Relaxed structures: GaAl3N4

A uniaxial stress strained GaAl3N4 along [0001]. Positive strain is tensile. The atoms and the rest of the lattice relaxed, so that the only stress is the imposed one.

GaAl3N4 (P3m1), relaxed in LDA (VASP):
{"group": "P3m1", "cell": {"a": 3.109, "c": 10.016}, "sites": [["Al", "1a", 0, 0, 0.7502], ["Al", "1c", "2/3", "1/3", 0.5034], ["Al", "1c", "2/3", "1/3", 0.9973], ["Ga", "1a", 0, 0, 0.2493], ["N", "1a", 0, 0, 0.0548], ["N", "1a", 0, 0, 0.5616], ["N", "1c", "2/3", "1/3", 0.3148], ["N", "1c", "2/3", "1/3", 0.8086]]}

GaAl3N4 (P3m1), -0.8% uniaxial strain along [0001], relaxed in LDA (VASP):
{"group": "P3m1", "cell": {"a": 3.115, "c": 9.932}, "sites": [["Al", "1a", 0, 0, 0.7507], ["Al", "1c", "2/3", "1/3", 0.504], ["Al", "1c", "2/3", "1/3", 0.9977], ["Ga", "1a", 0, 0, 0.2498], ["N", "1a", 0, 0, 0.0542], ["N", "1a", 0, 0, 0.5612], ["N", "1c", "2/3", "1/3", 0.3143], ["N", "1c", "2/3", "1/3", 0.8081]]}

GaAl3N4 (P3m1), +0.8% uniaxial strain along [0001], relaxed in LDA (VASP):
{"group": "P3m1", "cell": {"a": 3.105, "c": 10.092}, "sites": [["Al", "1a", 0, 0, 0.7498], ["Al", "1c", "2/3", "1/3", 0.503], ["Al", "1c", "2/3", "1/3", 0.9969], ["Ga", "1a", 0, 0, 0.2488], ["N", "1a", 0, 0, 0.0552], ["N", "1a", 0, 0, 0.562], ["N", "1c", "2/3", "1/3", 0.3152], ["N", "1c", "2/3", "1/3", 0.8091]]}

GaAl3N4 (P3m1), +1.6% uniaxial strain along [0001], relaxed in LDA (VASP):
{"group": "P3m1", "cell": {"a": 3.1, "c": 10.172}, "sites": [["Al", "1a", 0, 0, 0.7494], ["Al", "1c", "2/3", "1/3", 0.5025], ["Al", "1c", "2/3", "1/3", 0.9966], ["Ga", "1a", 0, 0, 0.2484], ["N", "1a", 0, 0, 0.0557], ["N", "1a", 0, 0, 0.5624], ["N", "1c", "2/3", "1/3", 0.3155], ["N", "1c", "2/3", "1/3", 0.8095]]}

GaAl3N4 (P3m1), +1.6% uniaxial strain along [0001], other dimensions held, relaxed in LDA (VASP):
{"group": "P3m1", "cell": {"a": 3.11, "c": 10.172}, "sites": [["Al", "1a", 0, 0, 0.7495], ["Al", "1c", "2/3", "1/3", 0.5027], ["Al", "1c", "2/3", "1/3", 0.9967], ["Ga", "1a", 0, 0, 0.2486], ["N", "1a", 0, 0, 0.0555], ["N", "1a", 0, 0, 0.5623], ["N", "1c", "2/3", "1/3", 0.3154], ["N", "1c", "2/3", "1/3", 0.8093]]}
